Ta2Ag (Fmmm)

Ta2Ag was derived from Mo2Ag (Fmmm; itself made from Mo by substitution) by replacing Mo by Ta.

r2SCAN: meta-GGA DFT (VASP), gave the structure
PBEsol: plane-wave DFT (ABINIT), relaxed for itself
PET-OMAD-S: machine-learned potential, relaxed for itself

Computing times, on virtual CPUs of a shared Intel Xeon server
Method | k-points | One run
r2SCAN (VASP) | 14×14×14 | not given
PBEsol (ABINIT) | 14×14×14 | 3.2 min on 12 CPUs
r2SCAN+rVV10 (VASP) | 14×14×14 | not given
PET-OMAD-S | n/a | under 1 s on 1 CPU
One run is the wall time to compute the 3-atom cell from scratch, at fixed geometry with those k-points, plus any analysis of its bands, orbitals and charges, which differs between methods.

The Fermi velocity is from interpolated bands, which at times puts it 10 to 20% too low. The density of states is a broadened average over interpolated bands, and can be 20% or more from the value at the Fermi level itself.

Property | r2SCAN | PBEsol | PET-OMAD-S
Formation energy (eV/atom) | 0.149 | 0.119 | 0.152
Volume per atom (Å³) | 17.70 | 17.26 | 17.21
Bulk modulus (GPa) | n/a | n/a | 166
Density of states at E_F (states/eV per atom) | 0.63 | 0.67 | n/a
Highest phonon at Γ (cm⁻¹) | n/a | n/a | 163
Mean Fermi velocity (10⁵ m/s) | 4.7 | 4.6 | n/a

It has no band gap in r2SCAN, and the states at the Fermi level are mainly Ta d.

At 0 K, PBEsol in the program VASP finds no imaginary vibration at the zone centre. In r2SCAN it is unstable against its elements.

{"space_group": "Fmmm (No. 69)", "abc_angstrom": [3.529, 4.362, 13.799], "angles": [90, 90, 90], "sites": [["Ta", "8i", 0, 0, 0.3309], ["Ag", "4a", 0, 0, 0]]}